Computed properties of BaAgGaSn2 (I-4m2)

This crystal was modelled from BaMgGaSn2 (I-4m2) by replacing Mg by Ag.

Method
We optimised the atoms and lattice with plane-wave PBEsol in our DFT code, keeping the symmetry. For comparison we relaxed it with the machine-learned potential PET-MAD-S 1.6.

Computing times, on virtual CPUs of a shared AMD EPYC server
Method | k-points | One run
PBEsol (our DFT code) | 9×9×9 | 62 s on 1 CPU
r2SCAN (our DFT code) | 9×9×9 | 1.7 min on 1 CPU
SCAN+rVV10 (VASP) | 9×9×9 | not given
HSE06 (our DFT code) | 7×7×7 | 66 s on 6 CPUs
PET-MAD-S 1.6 | n/a | under 1 s on 1 CPU
One run is the wall time to compute the 5-atom cell from scratch, at fixed geometry with those k-points, plus any analysis of its bands, orbitals and charges, which differs between methods.

A machine-learned potential finds that this structure, once disturbed, distorts and gains at least 13 meV per atom. The plasma energy is the unscreened one, from the bands' slopes on the Fermi surface, which was sampled on a fine grid of its own, and not on the k-mesh. It is not the plasmon's energy, which is shifted by transitions between bands. Among metals that have been measured, Drude fits to optical data mostly come within 10% of such values for simple and noble metals. They are up to about 40% lower for transition metals and their compounds, and lower still for strongly correlated ones. The mean over directions is a root mean square. The product ρλ of resistivity and mean free path follows from the Fermi surface alone, which was sampled on a fine grid of its own, and not on the k-mesh. It assumes one mean free path λ for all electrons, and gives neither ρ nor λ by itself. The smaller it is, the less resistivity a thin film's or wire's surfaces add. As a guide to real films it is rough: among metals that have been measured, fits to resistivity against thickness match it for some, and are larger for most, at times tenfold. The mean over directions is a harmonic one, and can be far from the value in any one direction: here the values in the basal plane and along c differ by a factor of up to 1.6.

Structure
data_BaAgGaSn2
_symmetry_space_group_name_H-M 'I-4m2'
_symmetry_Int_Tables_number 119
_cell_length_a 4.846
_cell_length_b 4.846
_cell_length_c 11.211
_cell_angle_alpha 90
_cell_angle_beta 90
_cell_angle_gamma 90
loop_
_atom_site_label
_atom_site_fract_x
_atom_site_fract_y
_atom_site_fract_z
Ag1 0.5 0 0.25
Ga1 0 0.5 0.25
Sn1 0 0 0.3729
Ba1 0 0 0

Properties
Property | Method and value
Formation energy (eV/atom) | PBEsol gives −0.433, PET-MAD-S 1.6 gives −0.457
Volume per atom (Å³) | PBEsol gives 26.33, PET-MAD-S 1.6 gives 27.31
Drude plasma energy (mean over directions), in eV | PBEsol gives 3.30
Resistivity times mean free path, ρλ (mean over directions), in 10⁻¹⁶ Ω m² | PBEsol gives 30.9

It has no band gap in PBEsol. It has none in HSE06 either.

Stability
At 0 K, PBEsol finds it unstable, with imaginary vibration at the zone centre (down to 41i cm⁻¹).